Computed properties of Be2Zn2Se3Te (R3m)

Be2Zn2Se3Te was built from Cd2Zn2Se3Te (R3m; itself made from ZnSe by substitution) by replacing Cd by Be.

How was it computed?
r2SCAN: meta-GGA DFT (our DFT code), gave the structure
HSE06: hybrid DFT (our DFT code), relaxed for itself
PBEsol: plane-wave DFT (our DFT code), relaxed for itself

Computing times, on virtual CPUs of a shared AMD EPYC server
Method | k-points | One run
r2SCAN (our DFT code) | 7×7×7 | 83 s on 1 CPU
PBEsol (our DFT code) | 7×7×7 | 41 s on 1 CPU
r2SCAN+rVV10 (our DFT code) | 7×7×7 | 53 s on 4 CPUs
mTASK (VASP) | 7×7×7 | not given
M06-SX (VASP) | 4×4×4 | not given
HSE06 (our DFT code) | 4×4×4 | 68 s on 2 CPUs
One run is the wall time to compute the 8-atom cell from scratch, at fixed geometry with those k-points, plus any analysis of its bands, orbitals and charges, which differs between methods. Semilocal runs correct the energies, forces and stresses of HSE06 (our DFT code) for a coarse k-mesh, and a single run's time leaves them out.

Spin-orbit coupling is left out of the properties listed below, though the crystal holds Te. The HSE06 k-mesh is coarse, which can put its gap about 0.05 eV off.

Where are the atoms?
The crystal is trigonal (R3m). Its primitive cell in extended XYZ format, in Å:
8
Lattice="-3.9177 0 0 1.9588 -3.3928 0 1.9588 1.1309 12.8611" pbc="T T T"
Zn 1.959 -1.131 6.728
Zn 0 -2.262 2.965
Se 0 0 12.048
Se 1.959 -1.131 9.151
Se 0 0 2.079
Be 0 -2.262 12.724
Be 0 0 9.821
Te 0 -2.262 5.575

What does the calculation predict?
Property | Method and value
Band gap (eV) | r2SCAN gives 1.51, HSE06 gives 1.90, PBEsol gives 0.95
Formation energy (eV/atom) | r2SCAN gives −0.722, HSE06 gives −0.734, PBEsol gives −0.575
Volume per atom (Å³) | r2SCAN gives 21.37, HSE06 gives 21.45, PBEsol gives 20.92
Bulk modulus (GPa) | PBEsol gives 65
Harmonic-mean electron mass (m_e) | r2SCAN gives 0.185, HSE06 gives 0.183, PBEsol gives 0.154
Harmonic-mean hole mass (m_e) | r2SCAN gives 0.32, HSE06 gives 0.31, PBEsol gives 0.29

In r2SCAN the gap is direct; the valence edge is mainly Te p; the conduction edge is mainly Zn s and Se s. mTASK in the program VASP disagrees on the band gap, giving 2.45 eV.

What is known of its stability?
At 0 K, r2SCAN finds no imaginary vibration at the zone centre.